Relaxed structures: CaPbTi2O6

One point defect at a time was put into CaPbTi2O6: Ti-on-Ca antisite; O interstitial; Ti interstitial. The perfect cell has 40 atoms. Its lattice was held, and the atoms relaxed.

CaPbTi2O6 (Amm2), relaxed in PBEsol:
{"group": "Amm2", "cell": {"a": 3.757, "b": 7.547, "c": 8.773}, "sites": [["Ca", "2a", 0, 0, 0.9982], ["O", "2b", 0.5, 0, 0.3622], ["O", "2b", 0.5, 0, 0.8105], ["O", "4d", 0, 0.2468, 0.3414], ["O", "4e", 0.5, 0.204, 0.0884], ["Pb", "2a", 0, 0, 0.5261], ["Ti", "4e", 0.5, 0.2449, 0.2858]]}

A neutral Ti-on-Ca antisite in CaPbTi2O6 (Amm2), 40-atom cell, spin-polarized, relaxed in PBEsol:
40
Lattice="0 7.5474 0 0 0 -8.7725 -7.5135 3.7737 -4.3863" pbc="T T T"
Pb -7.511 7.512 -12.798
Ti -5.603 5.634 -10.675
Ti -5.704 9.523 -10.736
O -5.638 7.573 -10.474
O -3.769 1.92 -10.362
O -7.511 5.646 -10.286
O -7.511 9.445 -10.076
O -5.627 3.777 -10.01
O -3.759 5.657 -10.034
Ca -7.511 7.527 -8.815
Ca -3.79 7.603 -8.81
Pb -7.511 3.853 -8.576
Pb -3.791 3.683 -8.525
O -1.535 6.118 -8.075
O -2.139 1.633 -8.017
O -5.481 9.079 -7.966
O -5.833 5.986 -7.931
Ti -1.803 5.749 -6.35
Ti -1.904 1.861 -6.289
Ti -5.645 5.69 -6.204
Ti -5.579 9.339 -6.225
O -1.87 3.799 -6.088
O -5.704 3.743 -5.952
O -3.739 5.694 -5.975
O -7.511 9.419 -5.908
O -3.749 1.884 -5.648
O -1.881 7.551 -5.624
O -7.511 5.494 -5.465
O -5.676 7.524 -5.546
Ti -7.511 11.113 -4.882
Ca -3.718 3.829 -4.424
Pb -3.717 7.457 -4.138
O -5.973 9.891 -3.689
O -2.027 5.306 -3.579
O -5.369 5.406 -3.631
O -1.674 2.213 -3.545
Ti -1.863 1.917 -1.818
Ti -1.929 5.565 -1.839
O -1.803 7.516 -1.566
O -1.832 3.75 -1.16

A neutral O interstitial in CaPbTi2O6 (Amm2), 40-atom cell, relaxed in PBEsol:
41
Lattice="0 7.5474 0 0 0 -8.7725 -7.5135 3.7737 -4.3863" pbc="T T T"
Ti -5.681 5.547 -10.726
Ti -5.681 9.4 -10.7
O -5.681 7.47 -10.449
O -3.784 9.381 -10.255
O -3.814 5.579 -10.202
O -5.681 3.691 -10.1
Ca -3.729 7.535 -8.858
Ca -0.062 7.473 -8.796
Pb -3.794 3.643 -8.58
Pb -0.077 3.752 -8.517
O -1.941 1.478 -8.026
O -5.681 5.277 -8.011
O -1.972 5.943 -8.045
O -5.681 9.203 -7.985
O -5.681 6.704 -7.763
Ti -1.92 1.78 -6.289
Ti -1.951 5.644 -6.311
Ti -5.681 9.376 -6.222
O -1.953 3.715 -6.077
Ti -5.681 5.674 -6.12
O -5.681 3.693 -5.908
O -0.064 5.608 -5.869
O -0.034 1.805 -5.816
O -3.812 5.628 -5.765
O -3.783 9.339 -5.781
O -1.928 7.477 -5.659
O -5.681 7.54 -5.421
Ca -0.119 3.761 -4.471
Ca -3.787 3.699 -4.41
Pb -0.054 7.417 -4.194
Pb -3.771 7.525 -4.13
O -1.876 2.169 -3.659
O -5.681 5.297 -3.7
O -5.681 9.688 -3.651
O -1.907 5.252 -3.639
Ti -1.897 1.871 -1.925
Ti -1.929 5.554 -1.903
O -1.896 7.489 -1.691
O -0.037 1.855 -1.379
O -0.065 5.565 -1.394
O -1.921 3.703 -1.273

A neutral Ti interstitial in CaPbTi2O6 (Amm2), 40-atom cell, spin-polarized, relaxed in PBEsol:
41
Lattice="0 7.5474 0 0 0 -8.7725 -7.5135 3.7737 -4.3863" pbc="T T T"
O -6.098 9.978 -12.145
Ti -5.579 5.587 -10.714
O -5.652 7.496 -10.456
Ti -5.65 9.404 -10.451
O -3.759 1.964 -10.316
O -3.733 5.607 -10.079
O -5.705 3.801 -9.9
Ca -3.704 7.529 -8.829
Pb -3.75 3.735 -8.506
Pb -0.014 3.851 -8.477
O -2.11 1.588 -8.091
O -5.402 9.055 -8.131
O -5.802 5.986 -7.99
O -1.442 6.204 -7.758
Ti -0.014 7.349 -6.463
Ti -5.594 9.335 -6.393
Ti -1.961 1.813 -6.328
Ti -5.653 5.741 -6.236
O -0.014 1.789 -6.063
O -5.616 3.739 -6.125
O -1.888 3.722 -6.07
Ti -1.891 5.63 -6.064
O -3.782 5.738 -5.93
O -3.808 9.381 -5.692
O -5.678 7.583 -5.57
O -1.836 7.575 -5.513
O -0.014 5.637 -5.417
Ca -0.014 3.626 -4.412
Ca -3.837 3.755 -4.442
Pb -3.791 7.508 -4.12
Pb -0.014 0.126 -3.69
O -2.139 5.281 -3.745
O -5.431 5.361 -3.704
O -1.739 2.212 -3.604
Ti -1.947 5.561 -2.007
Ti -1.888 1.967 -1.85
O -0.014 5.583 -1.758
O -1.925 7.512 -1.738
O -0.014 1.916 -1.346
O -1.863 3.809 -1.184
Ca -0.014 7.437 -0.412
